Ni9PdSn2 (P4/mmm)

This crystal was built from Ni9InSn2 (P4/mmm) by replacing In by Pd.

Method
PBEsol: plane-wave DFT (VASP), gave the structure
MACE-MPA-0: machine-learned potential, relaxed for itself
r2SCAN: meta-GGA DFT (VASP), at the PBEsol geometry

Computing times, on virtual CPUs of a shared Intel Xeon server
Method | k-points | One run
PBEsol (VASP) | 9×9×3 | not given
r2SCAN (VASP) | 9×9×3 | not given
MACE-MPA-0 | n/a | under 1 s on 1 CPU
PBEsol+DMFT (w2dynamics) | 10×10×4 | 21 min on 16 CPUs
One run is the wall time to compute the 12-atom cell from scratch, at fixed geometry with those k-points, plus any analysis of its bands, orbitals and charges, which differs between methods. DMFT's k-points and times are for primitive cells, which can have fewer atoms, and one run covers its bands and all the iterations of its loop.

The density of states is a broadened average over interpolated bands, and can be 20% or more from the value at the Fermi level itself. The spins were started parallel, and another order may lie lower.

Structure
The crystal is tetragonal (P4/mmm). Its primitive cell in POSCAR format:
Ni9PdSn2
1.0
3.6608 0 0
0 3.6608 0
0 0 10.8547
Ni Pd Sn
9 1 2
Direct
0 0 0
0 0.5 0.5
0.5 0 0.5
0 0 0.3301
0 0 0.6699
0 0.5 0.1609
0 0.5 0.8391
0.5 0 0.1609
0.5 0 0.8391
0.5 0.5 0
0.5 0.5 0.3295
0.5 0.5 0.6705

Properties
Formation energy (eV/atom): PBEsol gives −0.118, MACE-MPA-0 gives −0.095
Spin moment per atom (μB): PBEsol gives 0.16, r2SCAN gives 0.27
Volume per atom (Å³): PBEsol gives 12.12, MACE-MPA-0 gives 12.66
Bulk modulus (GPa): MACE-MPA-0 gives 173
Density of states within 0.4 eV of E_F (states/eV per atom): PBEsol gives 1.25, r2SCAN gives 0.97

It has no band gap in PBEsol, and the states at the Fermi level are mainly Ni d. Dynamical mean-field theory (PBEsol+DMFT in w2dynamics; U = 8.5 eV and J = 0.93 eV on Ni d; U = 5.1 eV and J = 0.7 eV on Pd d) describes the paramagnet at 600 K. Such results depend on U and J. The paramagnet is a Fermi liquid. It has a mass enhancement of 1.9 and no large unscreened d moment.

Stability
At 0 K, MACE-MPA-0 finds no imaginary vibration in a supercell of 48 atoms.